Relaxed structures: Y2IrNi

Films of Y2IrNi were cut with (010) or (110) faces. Each has the bulk's composition, and bare surfaces. Indices refer to the conventional cell of the ordered crystal (Amm2). The in-plane lattice was held at the bulk's, and all atoms relaxed.

Y2IrNi (Amm2), relaxed in PBEsol:
{"group": "Amm2", "cell": {"a": 4.04, "b": 3.858, "c": 10.365}, "sites": [["Ir", "2b", 0.5, 0, 0.57], ["Ni", "2a", 0, 0, 0.7167], ["Y", "2a", 0, 0, 0.9997], ["Y", "2b", 0.5, 0, 0.286]]}

Y2IrNi (Amm2), relaxed in r2SCAN+rVV10:
{"group": "Amm2", "cell": {"a": 4.03, "b": 3.909, "c": 10.458}, "sites": [["Ir", "2b", 0.5, 0, 0.5709], ["Ni", "2a", 0, 0, 0.7159], ["Y", "2a", 0, 0, 0.9993], ["Y", "2b", 0.5, 0, 0.2862]]}

The (010) surface of Y2IrNi (Amm2), 11.6 Å film, relaxed in r2SCAN:
24
Lattice="10.4887 0 0 0 4.0467 0 0 0 22.6461" pbc="T T F"
Y 5.068 0 6.454
Y 8.481 2.023 6.497
Ni 2.099 0 6.554
Ir 0.818 2.023 6.62
Ni 7.539 0 8.144
Ir 5.968 2.023 8.074
Y 2.93 2.023 8.427
Y 0.057 0 8.484
Y 5.249 0 10.224
Y 8.262 2.023 10.286
Ni 2.253 0 10.467
Ir 0.752 2.023 10.534
Ir 5.996 2.023 12.112
Ni 7.497 0 12.179
Y 0.005 0 12.422
Y 3.018 2.023 12.36
Y 5.301 0 14.162
Y 8.175 2.023 14.219
Ni 2.295 0 14.502
Ir 0.724 2.023 14.572
Ir 6.062 2.023 16.026
Ni 7.343 0 16.092
Y 3.237 2.023 16.149
Y 10.313 0 16.192

The (010) surface of Y2IrNi (Amm2), 11.6 Å film, relaxed in PBEsol:
24
Lattice="10.3653 0 0 0 4.0403 0 0 0 22.6461" pbc="T T F"
Y 4.998 0 6.54
Y 8.377 2.02 6.576
Ni 2.104 0 6.656
Ir 0.797 2.02 6.704
Ir 5.894 2.02 8.147
Ni 7.46 0 8.211
Y 0.049 0 8.537
Y 2.9 2.02 8.495
Y 5.191 0 10.241
Y 8.16 2.02 10.297
Ni 2.241 0 10.48
Ir 0.724 2.02 10.542
Ir 5.907 2.02 12.104
Ni 7.423 0 12.166
Y 2.978 2.02 12.349
Y 0.008 0 12.405
Y 5.232 0 14.109
Y 8.083 2.02 14.151
Ni 2.278 0 14.435
Ir 0.712 2.02 14.499
Ir 5.979 2.02 15.942
Ni 7.286 0 15.99
Y 10.18 0 16.106
Y 3.194 2.02 16.07

The (010) surface of Y2IrNi (Amm2), 11.6 Å film, relaxed in r2SCAN+rVV10:
24
Lattice="10.457 0 0 0 4.0299 0 0 0 22.6461" pbc="T T F"
Y 5.046 0 6.464
Y 8.456 2.015 6.505
Ni 2.101 0 6.575
Ir 0.814 2.015 6.639
Ir 5.951 2.015 8.092
Ni 7.517 0 8.162
Y 2.924 2.015 8.446
Y 0.053 0 8.499
Y 5.231 0 10.227
Y 8.237 2.015 10.288
Ni 2.252 0 10.471
Ir 0.745 2.015 10.536
Ir 5.973 2.015 12.11
Ni 7.481 0 12.175
Y 0.003 0 12.419
Y 3.008 2.015 12.358
Y 5.281 0 14.147
Y 8.153 2.015 14.2
Ni 2.289 0 14.484
Ir 0.722 2.015 14.554
Ir 6.042 2.015 16.007
Ni 7.33 0 16.071
Y 3.228 2.015 16.141
Y 10.275 0 16.182

The (110) surface of Y2IrNi (Amm2), 8.4 Å film, relaxed in r2SCAN:
24
Lattice="5.6394 0 0 0 10.4887 0 0 0 19.9758" pbc="T T F"
Y 4.137 3.034 6.571
Y 1.339 5.234 6.583
Ni 1.354 2.364 6.723
Ir 4.194 5.828 6.688
Y 5.461 8.247 7.817
Ir 5.462 0.782 7.86
Ni 2.707 7.502 7.903
Y 2.661 10.483 7.911
Ni 4.028 2.268 9.314
Y 1.199 2.998 9.316
Y 4.025 5.226 9.338
Ir 1.206 6 9.291
Y 5.39 10.471 10.638
Ir 2.57 0.755 10.685
Ni 5.388 7.513 10.662
Y 2.577 8.242 10.66
Ni 1.069 2.258 12.072
Y 1.115 5.238 12.064
Ir 3.953 6.026 12.116
Y 3.955 3.003 12.159
Ir 5.221 0.584 13.288
Ni 2.422 7.608 13.252
Y 5.279 8.279 13.405
Y 2.437 10.478 13.393

The (110) surface of Y2IrNi (Amm2), 8.4 Å film, relaxed in PBEsol:
24
Lattice="5.5866 0 0 0 10.3653 0 0 0 19.9758" pbc="T T F"
Y 4.172 2.995 6.605
Y 1.403 5.175 6.609
Ir 4.231 5.759 6.731
Ni 1.421 2.348 6.755
Y 5.457 8.145 7.844
Ir 5.455 0.757 7.868
Ni 2.721 7.427 7.921
Y 2.681 10.364 7.926
Ni 3.997 2.251 9.31
Y 1.194 2.961 9.326
Ir 1.199 5.915 9.292
Y 3.989 5.163 9.357
Y 2.547 8.143 10.65
Y 5.339 10.345 10.619
Ir 2.542 0.733 10.683
Ni 5.33 7.433 10.666
Y 1.059 5.181 12.05
Ni 1.02 2.244 12.055
Y 3.87 2.963 12.131
Ir 3.873 5.94 12.108
Ir 5.096 0.576 13.245
Ni 2.32 7.531 13.221
Y 5.155 8.178 13.371
Y 2.337 10.358 13.366

The (110) surface of Y2IrNi (Amm2), 8.4 Å film, relaxed in r2SCAN+rVV10:
24
Lattice="5.614 0 0 0 10.457 0 0 0 19.9758" pbc="T T F"
Y 4.125 3.021 6.573
Y 1.341 5.221 6.586
Ni 1.357 2.358 6.733
Ir 4.181 5.813 6.699
Y 5.441 8.223 7.819
Ir 5.441 0.778 7.868
Ni 2.697 7.483 7.912
Y 2.651 10.448 7.909
Ni 4.011 2.264 9.317
Y 1.195 2.991 9.32
Y 4.007 5.205 9.342
Ir 1.201 5.979 9.295
Y 5.366 10.434 10.634
Ir 2.558 0.75 10.68
Ni 5.362 7.493 10.659
Y 2.564 8.22 10.655
Ni 1.062 2.254 12.064
Y 1.108 5.219 12.067
Ir 3.932 6.006 12.108
Y 3.932 2.995 12.157
Ni 2.402 7.586 13.243
Ir 5.192 0.585 13.277
Y 5.248 8.25 13.403
Y 2.418 10.449 13.39
